Relaxed structures: ScLiHfSe4

In ScLiHfSe4, a fraction x of the Li atoms was replaced by Ag. Every composition used one cell of 14 atoms with 2 of these sites, and the atoms and the lattice relaxed.

ScLiHfSe4 (Imma), relaxed in HSE06 (VASP):
{"group": "Imma", "cell": {"a": 7.766, "b": 7.861, "c": 11.072}, "sites": [["Hf", "4c", 0.25, 0.25, 0.25], ["Li", "4e", 0, 0.25, 0.6204], ["Sc", "4a", 0, 0, 0], ["Se", "8h", 0, 0.015, 0.2463], ["Se", "8i", 0.2383, 0.25, 0.0106]]}

ScLiHfSe4 (Imma), relaxed in SG4 (VASP):
{"group": "Imma", "cell": {"a": 7.687, "b": 7.782, "c": 10.969}, "sites": [["Hf", "4c", 0.25, 0.25, 0.25], ["Li", "4e", 0, 0.25, 0.6212], ["Sc", "4a", 0, 0, 0], ["Se", "8h", 0, 0.0128, 0.2466], ["Se", "8i", 0.2396, 0.25, 0.0094]]}

ScLiHfSe4 (Imma), relaxed in BLYP (SIESTA):
{"group": "Imma", "cell": {"a": 7.943, "b": 8.007, "c": 11.294}, "sites": [["Hf", "4c", 0.25, 0.25, 0.25], ["Li", "4e", 0, 0.25, 0.6189], ["Sc", "4a", 0, 0, 0], ["Se", "8h", 0, 0.0165, 0.2456], ["Se", "8i", 0.2358, 0.25, 0.0115]]}

Sc2LiAgHf2Se8 (Imm2), relaxed in PBEsol (GPAW):
{"group": "Imm2", "cell": {"a": 7.752, "b": 7.834, "c": 11.049}, "sites": [["Ag", "2a", 0, 0, 0.6211], ["Hf", "4c", 0.2492, 0, 0.249], ["Li", "2b", 0, 0.5, 0.3782], ["Sc", "4d", 0, 0.2479, 0.0007], ["Se", "4c", 0.2326, 0.5, 0.9885], ["Se", "4c", 0.2388, 0, 0.0098], ["Se", "4d", 0, 0.2356, 0.2461], ["Se", "4d", 0, 0.2661, 0.7562]]}

Sc2LiAgHf2Se8 (Imm2), relaxed in r2SCAN (VASP):
{"group": "Imm2", "cell": {"a": 7.823, "b": 7.914, "c": 11.155}, "sites": [["Ag", "2a", 0, 0, 0.6215], ["Hf", "4c", 0.2491, 0, 0.249], ["Li", "2b", 0, 0.5, 0.3785], ["Sc", "4d", 0, 0.2481, 0.0005], ["Se", "4c", 0.2323, 0.5, 0.9869], ["Se", "4c", 0.239, 0, 0.011], ["Se", "4d", 0, 0.2338, 0.2464], ["Se", "4d", 0, 0.2689, 0.7562]]}

Sc2LiAgHf2Se8 (Imm2), relaxed in SG4 (VASP):
{"group": "Imm2", "cell": {"a": 7.731, "b": 7.829, "c": 11.038}, "sites": [["Ag", "2a", 0, 0, 0.6215], ["Hf", "4c", 0.2491, 0, 0.2489], ["Li", "2b", 0, 0.5, 0.378], ["Sc", "4d", 0, 0.2478, 0.0007], ["Se", "4c", 0.2331, 0.5, 0.9881], ["Se", "4c", 0.2401, 0, 0.0099], ["Se", "4d", 0, 0.2357, 0.2466], ["Se", "4d", 0, 0.2664, 0.756]]}

Sc2LiAgHf2Se8 (Imm2), relaxed in BLYP (SIESTA):
{"group": "Imm2", "cell": {"a": 7.999, "b": 8.072, "c": 11.382}, "sites": [["Ag", "2a", 0, 0, 0.6197], ["Hf", "4c", 0.2489, 0, 0.2489], ["Li", "2b", 0, 0.5, 0.3804], ["Sc", "4d", 0, 0.2482, 0.0004], ["Se", "4c", 0.2287, 0.5, 0.9855], ["Se", "4c", 0.2359, 0, 0.0123], ["Se", "4d", 0, 0.2318, 0.2456], ["Se", "4d", 0, 0.2712, 0.7573]]}

ScAgHfSe4 (Imma), relaxed in HSE06 (VASP):
{"group": "Imma", "cell": {"a": 7.868, "b": 7.966, "c": 11.229}, "sites": [["Ag", "4e", 0, 0.25, 0.6217], ["Hf", "4c", 0.25, 0.25, 0.25], ["Sc", "4a", 0, 0, 0], ["Se", "8h", 0, 0.0207, 0.2436], ["Se", "8i", 0.2319, 0.25, 0.0139]]}

ScAgHfSe4 (Imma), relaxed in SG4 (VASP):
{"group": "Imma", "cell": {"a": 7.767, "b": 7.861, "c": 11.089}, "sites": [["Ag", "4e", 0, 0.25, 0.6223], ["Hf", "4c", 0.25, 0.25, 0.25], ["Sc", "4a", 0, 0, 0], ["Se", "8h", 0, 0.0172, 0.2444], ["Se", "8i", 0.2343, 0.25, 0.012]]}

ScAgHfSe4 (Imma), relaxed in BLYP (SIESTA):
{"group": "Imma", "cell": {"a": 8.046, "b": 8.117, "c": 11.459}, "sites": [["Ag", "4e", 0, 0.25, 0.6199], ["Hf", "4c", 0.25, 0.25, 0.25], ["Sc", "4a", 0, 0, 0], ["Se", "8h", 0, 0.022, 0.2429], ["Se", "8i", 0.2294, 0.25, 0.0149]]}
